Relaxed structures: V3Rh

In V3Rh, every Rh atom was replaced by Co or Ir. Each began in the structure of V3Rh, and the atoms and the lattice relaxed within its symmetry.

V3Rh (Pm-3n), relaxed in PBEsol (VASP):
{"group": "Pm-3n", "cell": {"a": 4.719}, "sites": [["Rh", "2a", 0, 0, 0], ["V", "6c", 0, 0.5, 0.25]]}

V3Rh (Pm-3n), relaxed in LDA (GPAW):
{"group": "Pm-3n", "cell": {"a": 4.682}, "sites": [["Rh", "2a", 0, 0, 0], ["V", "6c", 0, 0.5, 0.25]]}

V3Co (Pm-3n), relaxed in PBEsol (VASP):
{"group": "Pm-3n", "cell": {"a": 4.591}, "sites": [["Co", "2a", 0, 0, 0], ["V", "6c", 0, 0.5, 0.25]]}

V3Co (Pm-3n), held on the lattice of V3Rh, spin-polarized, relaxed in PBEsol (VASP):
{"group": "Pm-3n", "cell": {"a": 4.719}, "sites": [["Co", "2a", 0, 0, 0], ["V", "6c", 0, 0.5, 0.25]]}
